Crystal record: Fe3Co5 (Amm2)

The starting structure is that of Co (P6_3/mmc), with 3/8 of the Co replaced by Fe in one ordered arrangement.

The geometry is from PBEsol (VASP, 450 eV cutoff) under symmetry constraints. Values from the machine-learned potential SevenNet-l3i5 follow a separate relaxation.

Computing times, on virtual CPUs of a shared server
Method | k-points | One run
PBEsol (VASP) | 9×8×8 | 93 s on 8 CPUs
SevenNet-l3i5 | n/a | under 1 s on 1 CPU
One run is the wall time to compute the 8-atom cell from scratch, at fixed geometry with those k-points, plus any analysis of its bands, orbitals and charges, which differs between methods.

The density of states is a broadened average over interpolated bands, and can be 20% or more from the value at the Fermi level itself. The spins were started parallel, and another order may lie lower.

The crystal is orthorhombic (Amm2). Its primitive cell in fractional coordinates:
a, b, c = 4.095, 4.917, 4.917 Å; α, β, γ = 59.87°, 90°, 90°
Fe 0.5 0.3338 0.8274
Fe 0.5 0.8274 0.3338
Fe 0 0.1715 0.1715
Co 0.5 0.8329 0.8329
Co 0 0.1651 0.6698
Co 0 0.6685 0.6685
Co 0.5 0.3311 0.3311
Co 0 0.6698 0.1651

Property | PBEsol | SevenNet-l3i5
Formation energy (eV/atom) | 0.078 | −0.072
Spin moment per atom (μB) | 1.89 | n/a
Volume per atom (Å³) | 10.70 | 11.17
Bulk modulus (GPa) | n/a | 185
Density of states at E_F (states/eV per atom) | 1.16 | n/a

It has no band gap in PBEsol, and the states at the Fermi level are mainly Co d and Fe d.

At 0 K, SevenNet-l3i5 finds no imaginary vibration in a supercell of 64 atoms. In PBEsol it is unstable against its elements.